Relaxed structures: GaSe

In a sheet of GaSe, every Se atom was replaced by S or Te. Each began in the structure of GaSe, and the atoms and the in-plane lattice relaxed within its symmetry.

A sheet of GaSe, relaxed in PBE (Quantum ESPRESSO):
4
Lattice="3.8105 0 0 -1.9053 3.3 0 0 0 17.8227" pbc="T T F"
Se 1.905 1.1 6.501
Ga 0 2.2 7.677
Ga 0 2.2 10.146
Se 1.905 1.1 11.322
